Relaxed structures: In2Ga3P4Sb

In In2Ga3P4Sb, one P atom in 12 (site 4 of 4) was replaced by C, Si or Se. All runs used one cell of 30 atoms, in which the atoms and the lattice relaxed.

In2Ga3P4Sb (Cm), relaxed in r2SCAN (our DFT code):
{"group": "Cm", "cell": {"a": 7.071, "b": 4.084, "c": 16.876, "beta": 98.02}, "sites": [["Ga", "2a", 0.1999, 0, 0.5997], ["Ga", "2a", 0.4033, 0, 0.2091], ["Ga", "2a", 0.4963, 0.5, 0.9896], ["In", "2a", 0.0984, 0.5, 0.7951], ["In", "2a", 0.3014, 0.5, 0.4046], ["P", "2a", 0.0474, 0.5, 0.642], ["P", "2a", 0.1527, 0, 0.4586], ["P", "2a", 0.2507, 0.5, 0.2513], ["P", "2a", 0.4499, 0.5, 0.8495], ["Sb", "2a", 0.3501, 0, 0.0505]]}

In2Ga3P4Sb (Cm), relaxed in PBEsol (our DFT code):
{"group": "Cm", "cell": {"a": 7.044, "b": 4.068, "c": 16.818, "beta": 98.02}, "sites": [["Ga", "2a", 0.2, 0, 0.5998], ["Ga", "2a", 0.4036, 0, 0.2099], ["Ga", "2a", 0.4963, 0.5, 0.9892], ["In", "2a", 0.0982, 0.5, 0.7946], ["In", "2a", 0.3012, 0.5, 0.4046], ["P", "2a", 0.0473, 0.5, 0.6418], ["P", "2a", 0.1525, 0, 0.4586], ["P", "2a", 0.2509, 0.5, 0.2514], ["P", "2a", 0.4497, 0.5, 0.8491], ["Sb", "2a", 0.3502, 0, 0.0511]]}

In2Ga3P4Sb (Cm), relaxed in GAM (VASP):
{"group": "Cm", "cell": {"a": 7.159, "b": 4.139, "c": 17.102, "beta": 98.0}, "sites": [["Ga", "2a", 0.005, 0, 0.0131], ["Ga", "2a", 0.0961, 0.5, 0.789], ["Ga", "2a", 0.3001, 0.5, 0.4004], ["In", "2a", 0.198, 0, 0.5937], ["In", "2a", 0.402, 0, 0.2058], ["P", "2a", 0.0509, 0, 0.153], ["P", "2a", 0.2484, 0, 0.7463], ["P", "2a", 0.3471, 0.5, 0.5412], ["P", "2a", 0.4525, 0, 0.3577], ["Sb", "2a", 0.1499, 0.5, 0.9499]]}

In2Ga3P4Sb (Cm), relaxed in r2SCAN+SOC (our DFT code):
{"group": "Cm", "cell": {"a": 7.071, "b": 4.083, "c": 16.879, "beta": 98.03}, "sites": [["Ga", "2a", 0.1999, 0, 0.5996], ["Ga", "2a", 0.4033, 0, 0.2095], ["Ga", "2a", 0.4964, 0.5, 0.9893], ["In", "2a", 0.0983, 0.5, 0.7949], ["In", "2a", 0.3014, 0.5, 0.4046], ["P", "2a", 0.0474, 0.5, 0.642], ["P", "2a", 0.1527, 0, 0.4586], ["P", "2a", 0.2507, 0.5, 0.2514], ["P", "2a", 0.4498, 0.5, 0.8494], ["Sb", "2a", 0.3502, 0, 0.0507]]}

In2Ga3P4Sb (Cm), relaxed in HSE06 (our DFT code):
{"group": "Cm", "cell": {"a": 7.073, "b": 4.084, "c": 16.888, "beta": 98.03}, "sites": [["Ga", "2a", 0.1999, 0, 0.5997], ["Ga", "2a", 0.403, 0, 0.2084], ["Ga", "2a", 0.4964, 0.5, 0.9899], ["In", "2a", 0.0985, 0.5, 0.7955], ["In", "2a", 0.3016, 0.5, 0.4046], ["P", "2a", 0.0475, 0.5, 0.6425], ["P", "2a", 0.1528, 0, 0.4583], ["P", "2a", 0.2507, 0.5, 0.2515], ["P", "2a", 0.4498, 0.5, 0.8493], ["Sb", "2a", 0.3499, 0, 0.0502]]}

C substituting for P (site 4 of 4) in In2Ga3P4Sb (Cm), 1 in 12, relaxed in r2SCAN (our DFT code):
30
Lattice="-6.0161 -3.4734 0.0001 6.0181 -3.4769 -0.0001 2.0047 1.1574 16.7364" pbc="T T T"
Sb 0.019 -4.646 0.973
Sb -2.021 -1.167 0.973
Sb 2.004 -1.137 0.973
Ga 0.272 -4.791 3.702
Ga -2.276 -1.314 3.703
Ga 2.005 -0.846 3.702
C -4.012 -2.316 4.245
P 0 -2.318 4.202
P 4.011 -2.318 4.202
In -4.01 -2.315 6.498
In 0.003 -2.317 6.744
In 4.013 -2.316 6.744
P 2.009 -3.523 7.63
P -2.044 -3.449 7.63
P 0.04 0.023 7.63
Ga -2.023 -3.463 9.965
Ga 2.008 -3.497 9.965
Ga 0.014 0.008 9.965
P -0.01 -4.629 10.705
P -1.997 -1.153 10.72
P 2.005 -1.171 10.704
In -0.003 -4.632 13.24
In 2.005 -1.164 13.24
In -2.002 -1.156 13.265
P -4.021 -2.321 14.213
P 0.008 -2.323 14.225
P 4.01 -2.309 14.225
Ga -4.016 -2.319 16.532
Ga 0.007 -2.32 16.542
Ga 4.013 -2.311 16.542

C substituting for P (site 4 of 4) in In2Ga3P4Sb (Cm), 1 in 12, relaxed in PBEsol (our DFT code):
30
Lattice="-5.9892 -3.4578 0.0006 5.9918 -3.4625 -0.0003 1.9949 1.1518 16.6699" pbc="T T T"
Sb 0.019 -4.626 0.984
Sb -2.01 -1.16 0.984
Sb 1.995 -1.132 0.983
Ga 0.272 -4.772 3.697
Ga -2.268 -1.309 3.698
Ga 1.995 -0.841 3.696
C -3.994 -2.306 4.235
P 0 -2.309 4.176
P 3.993 -2.308 4.176
In -3.992 -2.305 6.472
In 0.004 -2.307 6.709
In 3.996 -2.306 6.709
P 2.001 -3.508 7.595
P -2.035 -3.433 7.595
P 0.04 0.023 7.595
Ga 1.999 -3.483 9.927
Ga -2.014 -3.448 9.927
Ga 0.012 0.007 9.927
P -0.011 -4.609 10.657
P 1.995 -1.167 10.657
P -1.988 -1.148 10.676
In -0.005 -4.612 13.182
In -1.994 -1.151 13.211
In 1.995 -1.16 13.182
P -4.005 -2.312 14.152
P 0.008 -2.314 14.166
P 3.992 -2.299 14.165
Ga -3.998 -2.308 16.467
Ga 0.007 -2.31 16.479
Ga 3.995 -2.302 16.479

C substituting for P (site 4 of 4) in In2Ga3P4Sb (Cm), 1 in 12, relaxed in GAM (VASP):
30
Lattice="-6.0996 -3.5216 -0.0002 6.1009 -3.5239 0.0001 2.0332 1.1739 16.9816" pbc="T T T"
Sb 0.017 -4.705 0.969
Sb -2.05 -1.183 0.968
Sb 2.035 -1.156 0.969
Ga 0.258 -4.847 3.795
Ga -2.292 -1.323 3.794
Ga 2.032 -0.877 3.795
P -0.001 -2.349 4.319
P 4.066 -2.35 4.32
C -4.068 -2.349 4.366
In -4.067 -2.348 6.664
In 0.001 -2.348 6.877
In 4.068 -2.349 6.877
P 2.035 -3.557 7.746
P -2.062 -3.505 7.746
P 0.029 0.017 7.747
Ga -2.047 -3.513 10.105
Ga 2.035 -3.541 10.105
Ga 0.014 0.008 10.106
P -0.006 -4.693 10.868
P -2.027 -1.17 10.876
P 2.034 -1.182 10.868
In 0.001 -4.696 13.423
In -2.032 -1.173 13.437
In 2.034 -1.175 13.423
P -4.072 -2.351 14.376
P 0.006 -2.352 14.377
P 4.067 -2.343 14.377
Ga -4.067 -2.348 16.725
Ga 0.004 -2.349 16.722
Ga 4.069 -2.346 16.722

C substituting for P (site 4 of 4) in In2Ga3P4Sb (Cm), 1 in 12, relaxed in r2SCAN+SOC (our DFT code):
30
Lattice="-6.0162 -3.4734 0.0004 6.018 -3.4766 -0.0002 2.0042 1.1571 16.7266" pbc="T T T"
Sb 0.019 -4.646 0.971
Sb -2.021 -1.167 0.971
Sb 2.004 -1.137 0.971
Ga 0.271 -4.791 3.699
Ga -2.277 -1.314 3.7
Ga 2.004 -0.846 3.699
C -4.012 -2.316 4.241
P 0 -2.318 4.199
P 4.01 -2.318 4.199
In -4.01 -2.315 6.493
In 0.003 -2.317 6.74
In 4.013 -2.316 6.74
P 2.009 -3.523 7.624
P -2.044 -3.449 7.625
P 0.04 0.023 7.624
Ga -2.023 -3.463 9.96
Ga 2.008 -3.497 9.96
Ga 0.014 0.008 9.96
P -0.01 -4.629 10.699
P -1.997 -1.153 10.715
P 2.005 -1.171 10.699
In -0.004 -4.632 13.234
In 2.005 -1.164 13.234
In -2.003 -1.156 13.259
P -4.021 -2.322 14.205
P 0.007 -2.323 14.217
P 4.01 -2.309 14.217
Ga -4.017 -2.319 16.524
Ga 0.007 -2.32 16.534
Ga 4.012 -2.311 16.534

C substituting for P (site 4 of 4) in In2Ga3P4Sb (Cm), 1 in 12, relaxed in HSE06 (our DFT code):
30
Lattice="-6.0119 -3.471 -0.0004 6.0116 -3.4704 0.0002 2.0046 1.1573 16.7908" pbc="T T T"
Sb 0.018 -4.641 0.983
Sb -2.02 -1.166 0.984
Sb 2.001 -1.134 0.984
Ga 0.271 -4.785 3.729
Ga -2.276 -1.314 3.73
Ga 2.003 -0.843 3.729
P 0 -2.314 4.225
P 4.007 -2.313 4.225
C -4.008 -2.314 4.272
In -4.008 -2.314 6.522
In 0.001 -2.314 6.766
In 4.008 -2.313 6.767
P 2.005 -3.518 7.651
P -2.044 -3.446 7.651
P 0.04 0.023 7.65
Ga -2.021 -3.458 9.994
Ga 2.007 -3.491 9.995
Ga 0.016 0.009 9.994
P -0.009 -4.621 10.742
P 2.005 -1.168 10.742
P -1.993 -1.151 10.758
In -0.004 -4.625 13.276
In -2 -1.155 13.301
In 2.004 -1.161 13.277
P -4.016 -2.318 14.246
P 0.009 -2.318 14.258
P 4.008 -2.304 14.259
Ga -4.014 -2.318 16.573
Ga 0.007 -2.317 16.583
Ga 4.008 -2.306 16.584

Si substituting for P (site 4 of 4) in In2Ga3P4Sb (Cm), 1 in 12, relaxed in r2SCAN (our DFT code):
30
Lattice="-6.1038 -3.5241 0.0003 6.1061 -3.5279 -0.0002 2.0339 1.1743 16.8309" pbc="T T T"
Sb -0.018 -4.689 0.893
Sb -2.016 -1.164 0.894
Sb 2.036 -1.199 0.893
Ga -0.001 -4.7 3.606
Ga -2.033 -1.174 3.605
Ga 2.035 -1.178 3.605
P 0 -2.351 4.228
P 4.07 -2.353 4.228
Si -4.07 -2.35 4.226
In 4.072 -2.352 6.806
In -4.067 -2.348 6.79
In 0.001 -2.35 6.806
P -2.034 -3.526 7.736
P 2.036 -3.527 7.736
P 0.002 0.001 7.736
Ga -2.027 -3.531 10.077
Ga 2.034 -3.518 10.077
Ga -0.006 -0.003 10.076
P 0.006 -4.705 10.803
P -2.04 -1.178 10.791
P 2.035 -1.171 10.803
In 0.002 -4.703 13.349
In -2.038 -1.177 13.332
In 2.034 -1.175 13.349
P 4.068 -2.359 14.275
P -4.066 -2.347 14.282
P -0.007 -2.349 14.276
Ga 4.071 -2.37 16.602
Ga -4.053 -2.34 16.607
Ga -0.015 -2.341 16.602

Si substituting for P (site 4 of 4) in In2Ga3P4Sb (Cm), 1 in 12, relaxed in PBEsol (our DFT code):
30
Lattice="-6.0796 -3.51 0.0006 6.0824 -3.515 -0.0003 2.0252 1.1693 16.7587" pbc="T T T"
Sb -0.02 -4.669 0.9
Sb -2.005 -1.158 0.9
Sb 2.029 -1.198 0.899
Ga -0.004 -4.68 3.597
Ga -2.022 -1.167 3.596
Ga 2.027 -1.178 3.597
Si -4.054 -2.341 4.207
P -0.001 -2.342 4.211
P 4.054 -2.344 4.211
In -4.051 -2.339 6.762
In 0.001 -2.341 6.775
In 4.056 -2.344 6.775
P -2.026 -3.512 7.7
P 2.028 -3.514 7.7
P 0.003 0.002 7.699
Ga -2.019 -3.519 10.037
Ga 2.026 -3.504 10.037
Ga -0.006 -0.004 10.036
P -2.033 -1.174 10.738
P 0.006 -4.687 10.752
P 2.026 -1.166 10.752
In 0.002 -4.686 13.289
In -2.031 -1.173 13.268
In 2.025 -1.17 13.288
P 4.051 -2.353 14.208
P -4.05 -2.338 14.216
P -0.009 -2.34 14.208
Ga 4.055 -2.364 16.53
Ga -4.034 -2.329 16.537
Ga -0.017 -2.331 16.531

Si substituting for P (site 4 of 4) in In2Ga3P4Sb (Cm), 1 in 12, relaxed in GAM (VASP):
30
Lattice="-6.1809 -3.5686 0 6.1828 -3.5717 0 2.0603 1.1895 17.1051" pbc="T T T"
Sb -0.019 -4.745 0.897
Sb -2.044 -1.18 0.897
Sb 2.064 -1.216 0.897
Ga -0.003 -4.756 3.711
Ga -2.056 -1.187 3.711
Ga 2.062 -1.196 3.711
Si -4.121 -2.379 4.337
P 0 -2.38 4.348
P 4.122 -2.382 4.348
In -4.12 -2.379 6.928
In 0.001 -2.38 6.956
In 4.122 -2.381 6.956
P -2.059 -3.57 7.868
P 2.061 -3.57 7.868
P 0.001 0 7.868
Ga -2.053 -3.575 10.237
Ga 2.06 -3.563 10.237
Ga -0.007 -0.004 10.236
P 0.005 -4.763 10.983
P -2.065 -1.192 10.975
P 2.06 -1.186 10.983
In 0.005 -4.762 13.543
In -2.064 -1.192 13.531
In 2.061 -1.186 13.543
P -4.117 -2.377 14.471
P -0.005 -2.378 14.457
P 4.121 -2.387 14.457
Ga -4.106 -2.371 16.828
Ga -0.012 -2.372 16.812
Ga 4.123 -2.396 16.812

Si substituting for P (site 4 of 4) in In2Ga3P4Sb (Cm), 1 in 12, relaxed in r2SCAN+SOC (our DFT code):
30
Lattice="-6.1043 -3.5243 0.0005 6.1063 -3.5278 -0.0003 2.0337 1.1741 16.82" pbc="T T T"
Sb -0.018 -4.689 0.891
Sb -2.016 -1.164 0.892
Sb 2.036 -1.199 0.891
Ga -0.001 -4.701 3.603
Ga -2.034 -1.174 3.603
Ga 2.035 -1.178 3.603
Si -4.071 -2.35 4.222
P -0.001 -2.351 4.224
P 4.07 -2.353 4.224
In 0.001 -2.35 6.801
In 4.071 -2.352 6.801
In -4.068 -2.349 6.787
P -2.034 -3.526 7.73
P 2.036 -3.527 7.73
P 0.002 0.001 7.729
Ga -2.028 -3.531 10.071
Ga 2.034 -3.518 10.071
Ga -0.006 -0.003 10.07
P 0.005 -4.705 10.797
P -2.04 -1.178 10.785
P 2.034 -1.171 10.796
In 0.002 -4.703 13.342
In -2.038 -1.177 13.325
In 2.034 -1.175 13.342
P 4.069 -2.359 14.266
P -4.067 -2.348 14.273
P -0.007 -2.349 14.267
Ga 4.071 -2.37 16.593
Ga -4.054 -2.341 16.598
Ga -0.015 -2.342 16.594

Si substituting for P (site 4 of 4) in In2Ga3P4Sb (Cm), 1 in 12, relaxed in HSE06 (our DFT code):
30
Lattice="-6.1018 -3.5229 -0.0002 6.1012 -3.5219 0.0001 2.0344 1.1745 16.9006" pbc="T T T"
Sb -0.021 -4.683 0.906
Sb -2.013 -1.162 0.905
Sb 2.035 -1.199 0.906
Ga -0.005 -4.694 3.636
Ga -2.031 -1.173 3.635
Ga 2.034 -1.179 3.636
Si -4.068 -2.349 4.255
P -0.001 -2.348 4.259
P 4.067 -2.348 4.259
In -4.068 -2.348 6.822
In -0.001 -2.348 6.84
In 4.067 -2.349 6.84
P -2.035 -3.523 7.767
P 2.033 -3.522 7.767
P 0.001 0.001 7.767
Ga -2.026 -3.528 10.114
Ga 2.032 -3.513 10.115
Ga -0.005 -0.003 10.115
P -2.038 -1.177 10.84
P 0.005 -4.699 10.851
P 2.034 -1.168 10.851
In 0.002 -4.697 13.395
In -2.035 -1.175 13.377
In 2.034 -1.171 13.395
P 4.068 -2.354 14.321
P -4.061 -2.345 14.327
P -0.005 -2.345 14.321
Ga 4.068 -2.366 16.653
Ga -4.051 -2.339 16.657
Ga -0.016 -2.339 16.653

Se substituting for P (site 4 of 4) in In2Ga3P4Sb (Cm), 1 in 12, relaxed in r2SCAN (our DFT code):
30
Lattice="-6.178 -3.5669 0.0027 6.1777 -3.5664 -0.0014 2.0538 1.1858 16.698" pbc="T T T"
Sb 0.003 -4.756 0.815
Sb -2.063 -1.191 0.822
Sb 2.061 -1.186 0.814
Ga -0.166 -4.667 3.442
Ga 2.053 -1.377 3.44
Ga -1.902 -1.098 3.453
Se -4.125 -2.381 4.173
P 0.003 -2.396 4.215
P 4.105 -2.366 4.213
In 0.002 -2.379 6.78
In 4.119 -2.375 6.779
In -4.117 -2.377 6.871
P -2.047 -3.571 7.672
P 2.062 -3.553 7.67
P -0.009 -0.005 7.665
Ga -2.063 -3.573 10.047
Ga 2.052 -3.567 10.046
Ga -0.01 -0.006 10.044
P -0.003 -4.76 10.72
P -2.069 -1.195 10.714
P 2.054 -1.189 10.719
In -0.001 -4.759 13.282
In -2.062 -1.191 13.274
In 2.056 -1.188 13.281
P -4.117 -2.377 14.176
P -0.005 -2.378 14.17
P 4.116 -2.382 14.168
Ga -4.133 -2.386 16.522
Ga 0.002 -2.384 16.517
Ga 4.114 -2.373 16.516

Se substituting for P (site 4 of 4) in In2Ga3P4Sb (Cm), 1 in 12, relaxed in PBEsol (our DFT code):
30
Lattice="-6.1509 -3.5512 0.0027 6.1502 -3.5499 -0.0014 2.0448 1.1805 16.6358" pbc="T T T"
Sb 0.003 -4.734 0.817
Sb -2.054 -1.186 0.824
Sb 2.052 -1.181 0.816
Ga -0.166 -4.648 3.433
Ga 2.042 -1.37 3.432
Ga -1.897 -1.095 3.445
Se -4.108 -2.372 4.149
P 0.001 -2.384 4.205
P 4.086 -2.357 4.204
In -4.098 -2.366 6.838
In 0.004 -2.367 6.758
In 4.102 -2.363 6.757
P -2.036 -3.554 7.645
P 2.054 -3.536 7.644
P -0.007 -0.004 7.64
Ga -2.056 -3.557 10.014
Ga 2.042 -3.552 10.013
Ga -0.01 -0.006 10.012
P -0.004 -4.739 10.678
P -2.061 -1.19 10.671
P 2.044 -1.184 10.676
In -0.001 -4.737 13.228
In -2.052 -1.185 13.218
In 2.048 -1.182 13.226
P -4.098 -2.366 14.118
P -0.004 -2.366 14.111
P 4.099 -2.37 14.11
Ga -4.115 -2.376 16.458
Ga 0.001 -2.373 16.452
Ga 4.096 -2.362 16.451

Se substituting for P (site 4 of 4) in In2Ga3P4Sb (Cm), 1 in 12, relaxed in GAM (VASP):
30
Lattice="-6.2877 -3.6302 0.0049 6.2768 -3.6112 -0.0024 2.086 1.2043 16.9657" pbc="T T T"
Sb 0 -4.824 0.809
Sb -2.09 -1.206 0.81
Sb 2.099 -1.199 0.807
Ga -0.187 -4.74 3.522
Ga 2.079 -1.403 3.519
Ga -1.947 -1.124 3.526
Se -4.199 -2.424 4.308
P -0.01 -2.418 4.318
P 4.178 -2.411 4.315
In -0.011 -2.418 6.912
In 4.177 -2.412 6.909
In -4.2 -2.425 7.056
P -2.089 -3.635 7.799
P 2.084 -3.603 7.797
P -0.019 -0.011 7.798
Ga -2.098 -3.633 10.204
Ga 2.081 -3.611 10.202
Ga -0.015 -0.009 10.203
P -0.009 -4.832 10.904
P -2.104 -1.215 10.9
P 2.088 -1.203 10.901
In -0.012 -4.831 13.486
In -2.102 -1.214 13.48
In 2.087 -1.206 13.484
P -4.192 -2.42 14.364
P -0.009 -2.414 14.36
P 4.182 -2.412 14.357
Ga -4.204 -2.427 16.74
Ga -0.003 -2.421 16.736
Ga 4.179 -2.404 16.734

Se substituting for P (site 4 of 4) in In2Ga3P4Sb (Cm), 1 in 12, relaxed in r2SCAN+SOC (our DFT code):
30
Lattice="-6.1765 -3.566 0.0025 6.1764 -3.5657 -0.0013 2.0537 1.1857 16.6942" pbc="T T T"
Sb 0 -4.753 0.816
Sb -2.06 -1.19 0.821
Sb 2.06 -1.189 0.814
Ga -0.166 -4.665 3.442
Ga 2.053 -1.377 3.44
Ga -1.901 -1.097 3.452
Se -4.123 -2.381 4.172
P 0.004 -2.395 4.214
P 4.104 -2.365 4.213
In 0.003 -2.378 6.779
In 4.118 -2.374 6.778
In -4.116 -2.376 6.869
P -2.046 -3.57 7.67
P 2.061 -3.552 7.668
P -0.008 -0.005 7.663
Ga -2.062 -3.572 10.045
Ga 2.052 -3.566 10.043
Ga -0.009 -0.005 10.042
P -0.002 -4.758 10.718
P -2.068 -1.194 10.712
P 2.054 -1.189 10.717
In -0.001 -4.758 13.279
In -2.062 -1.19 13.27
In 2.056 -1.188 13.278
P -4.116 -2.376 14.172
P -0.005 -2.377 14.166
P 4.116 -2.382 14.164
Ga -4.129 -2.384 16.518
Ga -0.001 -2.382 16.513
Ga 4.113 -2.376 16.512

Se substituting for P (site 4 of 4) in In2Ga3P4Sb (Cm), 1 in 12, relaxed in HSE06 (our DFT code):
30
Lattice="-6.1796 -3.5678 -0.0002 6.183 -3.5736 0.0001 2.0603 1.1895 16.7102" pbc="T T T"
Sb 0.003 -4.762 0.815
Sb -2.064 -1.192 0.815
Sb 2.061 -1.19 0.816
Ga -0.153 -4.666 3.446
Ga 2.065 -1.373 3.446
Ga -1.898 -1.096 3.444
Se -4.118 -2.378 4.174
P 0.002 -2.379 4.223
P 4.124 -2.383 4.223
In 0 -2.381 6.792
In 4.121 -2.383 6.792
In -4.12 -2.379 6.879
P -2.05 -3.577 7.671
P 2.06 -3.561 7.671
P -0.011 -0.006 7.671
Ga -2.055 -3.573 10.063
Ga 2.062 -3.567 10.063
Ga -0.002 -0.001 10.062
P 0.007 -4.764 10.728
P -2.064 -1.191 10.722
P 2.061 -1.186 10.728
In 0.004 -4.762 13.285
In -2.061 -1.19 13.278
In 2.061 -1.189 13.286
P -4.117 -2.377 14.176
P -0.002 -2.379 14.171
P 4.122 -2.386 14.171
Ga -4.126 -2.382 16.528
Ga 0.008 -2.384 16.523
Ga 4.122 -2.375 16.523
